Relaxed structures: Ge2Si3C3Sn2

In Ge2Si3C3Sn2, every Ge atom was replaced by Ti or Pb. Each began in the structure of Ge2Si3C3Sn2, and the atoms and the lattice relaxed within its symmetry.

Ge2Si3C3Sn2 (R3m), unstable to distortion according to a learned potential, relaxed in rev-vdW-DF2 (VASP):
{"group": "R3m", "cell": {"a": 3.288, "c": 53.623}, "sites": [["C", "3a", 0, 0, 0.0124], ["C", "3a", 0, 0, 0.404], ["C", "3a", 0, 0, 0.8507], ["Ge", "3a", 0, 0, 0.1298], ["Ge", "3a", 0, 0, 0.6213], ["Si", "3a", 0, 0, 0.1765], ["Si", "3a", 0, 0, 0.438], ["Si", "3a", 0, 0, 0.6677], ["Sn", "3a", 0, 0, 0.0533], ["Sn", "3a", 0, 0, 0.8963]]}

Ge2Si3C3Sn2 (R3m), unstable to distortion according to a learned potential, relaxed in LDA (CP2K):
{"group": "R3m", "cell": {"a": 3.237, "c": 52.471}, "sites": [["C", "3a", 0, 0, 0.1489], ["C", "3a", 0, 0, 0.5966], ["C", "3a", 0, 0, 0.9876], ["Ge", "3a", 0, 0, 0.3791], ["Ge", "3a", 0, 0, 0.8702], ["Si", "3a", 0, 0, 0.3325], ["Si", "3a", 0, 0, 0.5622], ["Si", "3a", 0, 0, 0.823], ["Sn", "3a", 0, 0, 0.1031], ["Sn", "3a", 0, 0, 0.9468]]}

Ti2Si3C3Sn2 (R3m), spin-polarized, unstable to distortion according to a learned potential, relaxed in rev-vdW-DF2 (VASP):
{"group": "R3m", "cell": {"a": 3.176, "c": 54.073}, "sites": [["C", "3a", 0, 0, 0.1371], ["C", "3a", 0, 0, 0.6002], ["C", "3a", 0, 0, 0.9928], ["Si", "3a", 0, 0, 0.3379], ["Si", "3a", 0, 0, 0.5669], ["Si", "3a", 0, 0, 0.8151], ["Sn", "3a", 0, 0, 0.0958], ["Sn", "3a", 0, 0, 0.9521], ["Ti", "3a", 0, 0, 0.3871], ["Ti", "3a", 0, 0, 0.8649]]}

Ti2Si3C3Sn2 (R3m), spin-polarized, unstable to distortion according to a learned potential, relaxed in LDA (CP2K):
{"group": "R3m", "cell": {"a": 3.131, "c": 53.083}, "sites": [["C", "3a", 0, 0, 0.0076], ["C", "3a", 0, 0, 0.3991], ["C", "3a", 0, 0, 0.8631], ["Si", "3a", 0, 0, 0.185], ["Si", "3a", 0, 0, 0.4328], ["Si", "3a", 0, 0, 0.6623], ["Sn", "3a", 0, 0, 0.0481], ["Sn", "3a", 0, 0, 0.9043], ["Ti", "3a", 0, 0, 0.1349], ["Ti", "3a", 0, 0, 0.6127]]}

Pb2Si3C3Sn2 (R3m), unstable to distortion according to a learned potential, relaxed in rev-vdW-DF2 (VASP):
{"group": "R3m", "cell": {"a": 3.25, "c": 62.675}, "sites": [["C", "3a", 0, 0, 0.0093], ["C", "3a", 0, 0, 0.3933], ["C", "3a", 0, 0, 0.8623], ["Pb", "3a", 0, 0, 0.142], ["Pb", "3a", 0, 0, 0.6221], ["Si", "3a", 0, 0, 0.1876], ["Si", "3a", 0, 0, 0.4224], ["Si", "3a", 0, 0, 0.6668], ["Sn", "3a", 0, 0, 0.0449], ["Sn", "3a", 0, 0, 0.8992]]}

Pb2Si3C3Sn2 (R3m), unstable to distortion according to a learned potential, relaxed in LDA (CP2K):
{"group": "R3m", "cell": {"a": 3.192, "c": 61.029}, "sites": [["C", "3a", 0, 0, 0.1379], ["C", "3a", 0, 0, 0.6068], ["C", "3a", 0, 0, 0.9905], ["Pb", "3a", 0, 0, 0.3779], ["Pb", "3a", 0, 0, 0.8582], ["Si", "3a", 0, 0, 0.3333], ["Si", "3a", 0, 0, 0.5771], ["Si", "3a", 0, 0, 0.8127], ["Sn", "3a", 0, 0, 0.1007], ["Sn", "3a", 0, 0, 0.9548]]}

Pb2Si3C3Sn2 (R3m), held on the lattice of Ge2Si3C3Sn2, relaxed in rev-vdW-DF2 (VASP):
{"group": "R3m", "cell": {"a": 3.287, "c": 53.664}, "sites": [["C", "3a", 0, 0, 0.1452], ["C", "3a", 0, 0, 0.6027], ["C", "3a", 0, 0, 0.9917], ["Pb", "3a", 0, 0, 0.383], ["Pb", "3a", 0, 0, 0.863], ["Si", "3a", 0, 0, 0.3345], ["Si", "3a", 0, 0, 0.5693], ["Si", "3a", 0, 0, 0.8105], ["Sn", "3a", 0, 0, 0.0985], ["Sn", "3a", 0, 0, 0.9517]]}

Pb2Si3C3Sn2 (R3m), held on the lattice of Ge2Si3C3Sn2, relaxed in LDA (CP2K):
{"group": "R3m", "cell": {"a": 3.237, "c": 52.471}, "sites": [["C", "3a", 0, 0, 0.0086], ["C", "3a", 0, 0, 0.3971], ["C", "3a", 0, 0, 0.8562], ["Pb", "3a", 0, 0, 0.1363], ["Pb", "3a", 0, 0, 0.6173], ["Si", "3a", 0, 0, 0.1878], ["Si", "3a", 0, 0, 0.4308], ["Si", "3a", 0, 0, 0.6656], ["Sn", "3a", 0, 0, 0.0485], ["Sn", "3a", 0, 0, 0.9018]]}
